Orthorhombic YVB4 from first principles

This crystal was built from YNbB4 (Pmmm; itself made from ZrB2 by substitution) by replacing Nb by V.

VASP relaxed the cell in PBEsol, with PBE PAW potentials (B, V_sv, Y_sv), a 520 eV cutoff, Gaussian smearing of 0.1 eV. A copy was also relaxed with the machine-learned potential PET-OMAD-S.

Computing times, on virtual CPUs of a shared server
Method | k-points | One run
PBEsol (VASP) | 12×11×7 | 1.7 min on 1 CPU
PET-OMAD-S | n/a | under 1 s on 1 CPU
One run is the wall time to compute the 6-atom cell from scratch, at fixed geometry with those k-points, plus any analysis of its bands, orbitals and charges, which differs between methods.

The density of states is a broadened average over interpolated bands, and can be 20% or more from the value at the Fermi level itself.

The crystal is orthorhombic (Pmmm). Its primitive cell in JSON:
{"lattice_angstrom": [[3.1057, 0.0, 0.0], [0.0, 3.4051, 0.0], [0.0, 0.0, 5.4815]], "species": ["B", "B", "B", "B", "Y", "V"], "fractional": [[0.0, 0.5, 0.6946], [0.5, 0.5, 0.8448], [0.5, 0.5, 0.1552], [0.0, 0.5, 0.3054], [0.5, 0.0, 0.5], [0.0, 0.0, 0.0]]}

Property | Method and value
Formation energy (eV/atom) | PBEsol gives −0.616, PET-OMAD-S gives −0.630
Volume per atom (Å³) | PBEsol gives 9.66, PET-OMAD-S gives 9.68
Bulk modulus (GPa) | PET-OMAD-S gives 193
Density of states at E_F (states/eV per atom) | PBEsol gives 0.24

It has no band gap in PBEsol, and the states at the Fermi level are mainly V d.

At 0 K, PET-OMAD-S finds no imaginary vibration in a supercell of 24 atoms.